Relaxed structures: C18H12ClN3O3

Hydrostatic pressure was applied to C18H12ClN3O3. The atoms and the lattice relaxed at each pressure.

C18H12ClN3O3 (P-1), relaxed in rVV10 (our DFT code):
{"group": "P-1", "cell": {"a": 5.69, "b": 7.342, "c": 17.988, "alpha": 100.28, "beta": 96.37, "gamma": 93.62}, "sites": [["C", "2i", 0.0092, 0.7469, 0.1508], ["C", "2i", 0.0094, 0.7554, 0.4312], ["C", "2i", 0.0107, 0.2511, 0.2926], ["C", "2i", 0.05, 0.7735, 0.6328], ["C", "2i", 0.0823, 0.2839, 0.4381], ["C", "2i", 0.0915, 0.7883, 0.8448], ["C", "2i", 0.0943, 0.288, 0.7264], ["C", "2i", 0.1272, 0.7998, 0.3095], ["C", "2i", 0.1328, 0.2938, 0.1504], ["C", "2i", 0.1514, 0.8095, 0.7734], ["C", "2i", 0.1545, 0.3133, 0.8048], ["C", "2i", 0.1749, 0.8211, 0.3905], ["C", "2i", 0.2191, 0.3384, 0.6061], ["C", "2i", 0.2325, 0.833, 0.1853], ["C", "2i", 0.2351, 0.3345, 0.2859], ["C", "2i", 0.2907, 0.8614, 0.2642], ["C", "2i", 0.2964, 0.356, 0.215], ["C", "2i", 0.3583, 0.8499, 0.0634], ["Cl", "2i", 0.2138, 0.3237, 0.0612], ["H", "2i", 0.0377, 0.2736, 0.9106], ["H", "2i", 0.2096, 0.9226, 0.0417], ["H", "2i", 0.2188, 0.8342, 0.8956], ["H", "2i", 0.2552, 0.3579, 0.4566], ["H", "2i", 0.3201, 0.6992, 0.0432], ["H", "2i", 0.3251, 0.8751, 0.7696], ["H", "2i", 0.3282, 0.3782, 0.8309], ["H", "2i", 0.3438, 0.8897, 0.42], ["H", "2i", 0.3644, 0.3842, 0.336], ["H", "2i", 0.4607, 0.9327, 0.2914], ["H", "2i", 0.4704, 0.4198, 0.2105], ["H", "2i", 0.4785, 0.1031, 0.957], ["N", "2i", 0.0547, 0.7755, 0.5117], ["N", "2i", 0.2588, 0.8656, 0.6226], ["N", "2i", 0.2644, 0.8682, 0.5502], ["O", "2i", 0.2589, 0.3535, 0.6845], ["O", "2i", 0.3777, 0.4051, 0.5757], ["O", "2i", 0.4034, 0.8946, 0.145]]}

C18H12ClN3O3 (P-1), at 2 GPa, relaxed in rVV10 (our DFT code):
{"group": "P-1", "cell": {"a": 5.429, "b": 7.042, "c": 17.762, "alpha": 99.66, "beta": 97.09, "gamma": 91.82}, "sites": [["C", "2i", 0.0027, 0.748, 0.7091], ["C", "2i", 0.0094, 0.7573, 0.4302], ["C", "2i", 0.0103, 0.2544, 0.8541], ["C", "2i", 0.0648, 0.7732, 0.6338], ["C", "2i", 0.0789, 0.2803, 0.4372], ["C", "2i", 0.1034, 0.7894, 0.8484], ["C", "2i", 0.1092, 0.2885, 0.7289], ["C", "2i", 0.1203, 0.8038, 0.3063], ["C", "2i", 0.1284, 0.2967, 0.1483], ["C", "2i", 0.1673, 0.8118, 0.7765], ["C", "2i", 0.1753, 0.8273, 0.3882], ["C", "2i", 0.1754, 0.3163, 0.8082], ["C", "2i", 0.2203, 0.8363, 0.1798], ["C", "2i", 0.2274, 0.3402, 0.606], ["C", "2i", 0.2288, 0.3403, 0.2855], ["C", "2i", 0.2848, 0.8671, 0.2594], ["C", "2i", 0.2941, 0.3622, 0.2142], ["C", "2i", 0.3442, 0.8488, 0.056], ["Cl", "2i", 0.2204, 0.3299, 0.0595], ["H", "2i", 0.0617, 0.2769, 0.9161], ["H", "2i", 0.1849, 0.923, 0.0323], ["H", "2i", 0.2338, 0.8378, 0.9003], ["H", "2i", 0.2623, 0.3495, 0.4549], ["H", "2i", 0.3086, 0.6921, 0.0383], ["H", "2i", 0.3459, 0.8815, 0.7738], ["H", "2i", 0.3493, 0.9008, 0.4174], ["H", "2i", 0.3543, 0.3851, 0.8343], ["H", "2i", 0.3598, 0.3929, 0.3368], ["H", "2i", 0.4594, 0.9426, 0.2867], ["H", "2i", 0.4733, 0.429, 0.2106], ["H", "2i", 0.4874, 0.1059, 0.9655], ["N", "2i", 0.0628, 0.7761, 0.5113], ["N", "2i", 0.2836, 0.8604, 0.6227], ["N", "2i", 0.2857, 0.8637, 0.5491], ["O", "2i", 0.275, 0.3554, 0.6852], ["O", "2i", 0.3879, 0.4089, 0.5741], ["O", "2i", 0.3926, 0.9007, 0.1381]]}

C18H12ClN3O3 (P-1), at 2 GPa, relaxed in r2SCAN+D3(BJ) (our DFT code):
{"group": "P-1", "cell": {"a": 5.396, "b": 7.027, "c": 17.709, "alpha": 100.32, "beta": 96.17, "gamma": 91.9}, "sites": [["C", "2i", 0.0039, 0.7461, 0.7074], ["C", "2i", 0.0092, 0.7576, 0.4298], ["C", "2i", 0.0122, 0.2507, 0.8531], ["C", "2i", 0.0645, 0.7721, 0.6321], ["C", "2i", 0.0792, 0.2818, 0.4382], ["C", "2i", 0.1061, 0.7875, 0.8459], ["C", "2i", 0.1103, 0.2856, 0.728], ["C", "2i", 0.1195, 0.805, 0.3061], ["C", "2i", 0.1252, 0.2987, 0.1499], ["C", "2i", 0.1688, 0.8097, 0.7739], ["C", "2i", 0.1749, 0.8277, 0.3876], ["C", "2i", 0.177, 0.3123, 0.8068], ["C", "2i", 0.219, 0.8384, 0.1799], ["C", "2i", 0.2271, 0.3417, 0.2863], ["C", "2i", 0.2275, 0.3386, 0.606], ["C", "2i", 0.2839, 0.8679, 0.259], ["C", "2i", 0.2914, 0.3639, 0.215], ["C", "2i", 0.341, 0.8505, 0.0564], ["Cl", "2i", 0.2147, 0.3317, 0.0613], ["H", "2i", 0.0643, 0.2722, 0.9146], ["H", "2i", 0.1826, 0.9251, 0.0341], ["H", "2i", 0.2361, 0.8361, 0.8971], ["H", "2i", 0.2616, 0.3516, 0.4554], ["H", "2i", 0.3043, 0.6945, 0.0379], ["H", "2i", 0.3469, 0.8789, 0.7703], ["H", "2i", 0.3489, 0.9002, 0.4161], ["H", "2i", 0.3562, 0.3795, 0.8321], ["H", "2i", 0.3582, 0.394, 0.337], ["H", "2i", 0.459, 0.9416, 0.2856], ["H", "2i", 0.4702, 0.4302, 0.2106], ["H", "2i", 0.4913, 0.1052, 0.9658], ["N", "2i", 0.0618, 0.7757, 0.5103], ["N", "2i", 0.2816, 0.8602, 0.62], ["N", "2i", 0.282, 0.8633, 0.5469], ["O", "2i", 0.2745, 0.352, 0.684], ["O", "2i", 0.3866, 0.4078, 0.5739], ["O", "2i", 0.3895, 0.9023, 0.1377]]}

C18H12ClN3O3 (P-1), at 2 GPa, relaxed in HSE06+D3(BJ) (VASP):
{"group": "P-1", "cell": {"a": 5.439, "b": 7.051, "c": 17.62, "alpha": 99.87, "beta": 96.93, "gamma": 92.31}, "sites": [["C", "2i", 0.0006, 0.2524, 0.2907], ["C", "2i", 0.0059, 0.2528, 0.8531], ["C", "2i", 0.012, 0.758, 0.4307], ["C", "2i", 0.0612, 0.7736, 0.6338], ["C", "2i", 0.0798, 0.2809, 0.4374], ["C", "2i", 0.0994, 0.7871, 0.8484], ["C", "2i", 0.1044, 0.2872, 0.7281], ["C", "2i", 0.1232, 0.8041, 0.3069], ["C", "2i", 0.1309, 0.2988, 0.1481], ["C", "2i", 0.163, 0.8104, 0.7767], ["C", "2i", 0.1705, 0.3146, 0.8074], ["C", "2i", 0.177, 0.8271, 0.3891], ["C", "2i", 0.2235, 0.8367, 0.1807], ["C", "2i", 0.2237, 0.3385, 0.6064], ["C", "2i", 0.2306, 0.34, 0.2855], ["C", "2i", 0.2872, 0.8672, 0.2603], ["C", "2i", 0.2957, 0.3627, 0.2143], ["C", "2i", 0.3441, 0.8495, 0.0573], ["Cl", "2i", 0.2202, 0.3319, 0.0604], ["H", "2i", 0.0571, 0.2747, 0.9152], ["H", "2i", 0.187, 0.9234, 0.034], ["H", "2i", 0.229, 0.8347, 0.9004], ["H", "2i", 0.2609, 0.3516, 0.4557], ["H", "2i", 0.3072, 0.6941, 0.0387], ["H", "2i", 0.3408, 0.8798, 0.774], ["H", "2i", 0.3489, 0.3823, 0.8334], ["H", "2i", 0.3501, 0.8997, 0.4186], ["H", "2i", 0.361, 0.3918, 0.3369], ["H", "2i", 0.4612, 0.9421, 0.2876], ["H", "2i", 0.4745, 0.4287, 0.2108], ["H", "2i", 0.4891, 0.1055, 0.9646], ["N", "2i", 0.0623, 0.7765, 0.5118], ["N", "2i", 0.2771, 0.8616, 0.6225], ["N", "2i", 0.2785, 0.8639, 0.5495], ["O", "2i", 0.268, 0.3532, 0.6844], ["O", "2i", 0.383, 0.4062, 0.5743], ["O", "2i", 0.3928, 0.8996, 0.1386]]}

C18H12ClN3O3 (P-1), at 8 GPa, relaxed in rVV10 (our DFT code):
{"group": "P-1", "cell": {"a": 5.228, "b": 6.557, "c": 17.031, "alpha": 82.98, "beta": 84.05, "gamma": 88.29}, "sites": [["C", "2i", 0.0109, 0.6775, 0.5722], ["C", "2i", 0.0194, 0.9422, 0.2888], ["C", "2i", 0.0419, 0.5757, 0.1376], ["C", "2i", 0.0694, 0.1611, 0.5636], ["C", "2i", 0.085, 0.8469, 0.3652], ["C", "2i", 0.1112, 0.0374, 0.1466], ["C", "2i", 0.1131, 0.5146, 0.6999], ["C", "2i", 0.1304, 0.4252, 0.2674], ["C", "2i", 0.1319, 0.8711, 0.8537], ["C", "2i", 0.1788, 0.5645, 0.6168], ["C", "2i", 0.1842, 0.9429, 0.219], ["C", "2i", 0.2034, 0.3661, 0.8311], ["C", "2i", 0.2082, 0.4704, 0.1869], ["C", "2i", 0.2254, 0.9674, 0.7141], ["C", "2i", 0.2399, 0.2574, 0.3944], ["C", "2i", 0.2795, 0.4078, 0.7504], ["C", "2i", 0.2932, 0.2161, 0.9589], ["C", "2i", 0.2992, 0.8743, 0.7853], ["Cl", "2i", 0.2482, 0.7404, 0.9387], ["H", "2i", 0.1055, 0.6117, 0.075], ["H", "2i", 0.1186, 0.125, 0.9669], ["H", "2i", 0.244, 0.0387, 0.0933], ["H", "2i", 0.2562, 0.3547, 0.9888], ["H", "2i", 0.2609, 0.1044, 0.547], ["H", "2i", 0.3583, 0.9672, 0.6608], ["H", "2i", 0.3611, 0.5143, 0.5883], ["H", "2i", 0.3706, 0.8683, 0.2195], ["H", "2i", 0.3973, 0.4277, 0.1618], ["H", "2i", 0.4495, 0.1276, 0.9844], ["H", "2i", 0.4636, 0.3566, 0.724], ["H", "2i", 0.4872, 0.8054, 0.7875], ["N", "2i", 0.0748, 0.7335, 0.4903], ["N", "2i", 0.3077, 0.6748, 0.4539], ["N", "2i", 0.3109, 0.7455, 0.3783], ["O", "2i", 0.2999, 0.3185, 0.3145], ["O", "2i", 0.3787, 0.2645, 0.877], ["O", "2i", 0.4034, 0.1554, 0.4293]]}

C18H12ClN3O3 (P-1), at 8 GPa, relaxed in r2SCAN+D3(BJ) (our DFT code):
{"group": "P-1", "cell": {"a": 5.195, "b": 6.525, "c": 16.939, "alpha": 83.03, "beta": 84.34, "gamma": 88.28}, "sites": [["C", "2i", 0.0114, 0.6774, 0.5723], ["C", "2i", 0.0183, 0.9416, 0.2893], ["C", "2i", 0.0421, 0.5756, 0.1381], ["C", "2i", 0.0703, 0.161, 0.5631], ["C", "2i", 0.0838, 0.8457, 0.3658], ["C", "2i", 0.1103, 0.0368, 0.1475], ["C", "2i", 0.1134, 0.5149, 0.7], ["C", "2i", 0.1303, 0.4249, 0.2679], ["C", "2i", 0.1326, 0.8713, 0.8532], ["C", "2i", 0.1796, 0.5648, 0.617], ["C", "2i", 0.1832, 0.9424, 0.2199], ["C", "2i", 0.2035, 0.3661, 0.8311], ["C", "2i", 0.2083, 0.4706, 0.1877], ["C", "2i", 0.2263, 0.9675, 0.7138], ["C", "2i", 0.2391, 0.2572, 0.3944], ["C", "2i", 0.2798, 0.4084, 0.7507], ["C", "2i", 0.2907, 0.2157, 0.9583], ["C", "2i", 0.3, 0.8743, 0.7851], ["Cl", "2i", 0.2482, 0.7415, 0.9381], ["H", "2i", 0.1056, 0.6114, 0.0757], ["H", "2i", 0.116, 0.1254, 0.9654], ["H", "2i", 0.2425, 0.0375, 0.0943], ["H", "2i", 0.2531, 0.3532, 0.9886], ["H", "2i", 0.261, 0.1033, 0.5468], ["H", "2i", 0.359, 0.9671, 0.6608], ["H", "2i", 0.3619, 0.5147, 0.5889], ["H", "2i", 0.3695, 0.8679, 0.2208], ["H", "2i", 0.3976, 0.4286, 0.1631], ["H", "2i", 0.4454, 0.1261, 0.9842], ["H", "2i", 0.4643, 0.3581, 0.7246], ["H", "2i", 0.488, 0.8056, 0.7876], ["N", "2i", 0.0739, 0.7327, 0.4905], ["N", "2i", 0.3041, 0.6732, 0.4547], ["N", "2i", 0.3083, 0.7429, 0.3795], ["O", "2i", 0.2983, 0.3187, 0.3153], ["O", "2i", 0.3772, 0.2651, 0.8772], ["O", "2i", 0.4011, 0.1551, 0.4293]]}

C18H12ClN3O3 (P-1), at 8 GPa, relaxed in HSE06+D3(BJ) (our DFT code):
{"group": "P-1", "cell": {"a": 5.205, "b": 6.533, "c": 16.9, "alpha": 82.81, "beta": 84.0, "gamma": 88.1}, "sites": [["C", "2i", 0.0136, 0.6763, 0.5721], ["C", "2i", 0.0164, 0.9423, 0.2889], ["C", "2i", 0.0388, 0.5758, 0.1381], ["C", "2i", 0.0704, 0.1616, 0.563], ["C", "2i", 0.0823, 0.846, 0.3656], ["C", "2i", 0.1074, 0.0384, 0.147], ["C", "2i", 0.1154, 0.5138, 0.6999], ["C", "2i", 0.1271, 0.4256, 0.2679], ["C", "2i", 0.1347, 0.8699, 0.8535], ["C", "2i", 0.1806, 0.9435, 0.2191], ["C", "2i", 0.1809, 0.5639, 0.6164], ["C", "2i", 0.2048, 0.4712, 0.1875], ["C", "2i", 0.2058, 0.3655, 0.8309], ["C", "2i", 0.2272, 0.9669, 0.7138], ["C", "2i", 0.2366, 0.2591, 0.3936], ["C", "2i", 0.2814, 0.4074, 0.7503], ["C", "2i", 0.2926, 0.2162, 0.9578], ["C", "2i", 0.3013, 0.8735, 0.785], ["Cl", "2i", 0.2486, 0.7413, 0.9383], ["H", "2i", 0.1015, 0.6115, 0.0754], ["H", "2i", 0.1195, 0.1246, 0.9656], ["H", "2i", 0.2392, 0.0396, 0.0934], ["H", "2i", 0.2525, 0.3534, 0.988], ["H", "2i", 0.261, 0.1047, 0.546], ["H", "2i", 0.3595, 0.9667, 0.6604], ["H", "2i", 0.3628, 0.514, 0.5878], ["H", "2i", 0.3671, 0.8695, 0.2197], ["H", "2i", 0.3939, 0.4289, 0.1625], ["H", "2i", 0.4476, 0.1281, 0.9842], ["H", "2i", 0.4655, 0.3567, 0.7238], ["H", "2i", 0.4894, 0.805, 0.7872], ["N", "2i", 0.0748, 0.7325, 0.4901], ["N", "2i", 0.3022, 0.675, 0.454], ["N", "2i", 0.3061, 0.7441, 0.379], ["O", "2i", 0.2937, 0.3199, 0.315], ["O", "2i", 0.378, 0.2653, 0.877], ["O", "2i", 0.3981, 0.1581, 0.4285]]}

C18H12ClN3O3 (P-1), at 8 GPa, relaxed in LDA (CP2K):
{"group": "P-1", "cell": {"a": 5.139, "b": 6.377, "c": 16.801, "alpha": 83.18, "beta": 83.87, "gamma": 88.91}, "sites": [["C", "2i", 0.0126, 0.6753, 0.5718], ["C", "2i", 0.0184, 0.9449, 0.2883], ["C", "2i", 0.0411, 0.5796, 0.137], ["C", "2i", 0.0703, 0.1609, 0.5633], ["C", "2i", 0.0845, 0.848, 0.3645], ["C", "2i", 0.1085, 0.0407, 0.1455], ["C", "2i", 0.1165, 0.5108, 0.6997], ["C", "2i", 0.1285, 0.4275, 0.2674], ["C", "2i", 0.1361, 0.8668, 0.854], ["C", "2i", 0.182, 0.56, 0.6161], ["C", "2i", 0.1834, 0.9455, 0.2179], ["C", "2i", 0.2055, 0.3613, 0.8315], ["C", "2i", 0.2077, 0.4731, 0.1865], ["C", "2i", 0.2275, 0.9631, 0.7134], ["C", "2i", 0.238, 0.2589, 0.3942], ["C", "2i", 0.283, 0.4025, 0.7503], ["C", "2i", 0.2872, 0.212, 0.9596], ["C", "2i", 0.3031, 0.8696, 0.7848], ["Cl", "2i", 0.2545, 0.7353, 0.9385], ["H", "2i", 0.1047, 0.6173, 0.0732], ["H", "2i", 0.1099, 0.1151, 0.9674], ["H", "2i", 0.2428, 0.0422, 0.0908], ["H", "2i", 0.2435, 0.3545, 0.9897], ["H", "2i", 0.2658, 0.1044, 0.5449], ["H", "2i", 0.3613, 0.9608, 0.6585], ["H", "2i", 0.3671, 0.5086, 0.5858], ["H", "2i", 0.3731, 0.8686, 0.2176], ["H", "2i", 0.4014, 0.4303, 0.1611], ["H", "2i", 0.4448, 0.1246, 0.9875], ["H", "2i", 0.4695, 0.349, 0.7223], ["H", "2i", 0.4949, 0.7993, 0.7864], ["N", "2i", 0.0763, 0.7318, 0.4897], ["N", "2i", 0.3075, 0.6726, 0.4528], ["N", "2i", 0.3104, 0.745, 0.3769], ["O", "2i", 0.2973, 0.3207, 0.3145], ["O", "2i", 0.3783, 0.2595, 0.8782], ["O", "2i", 0.4032, 0.1554, 0.4292]]}
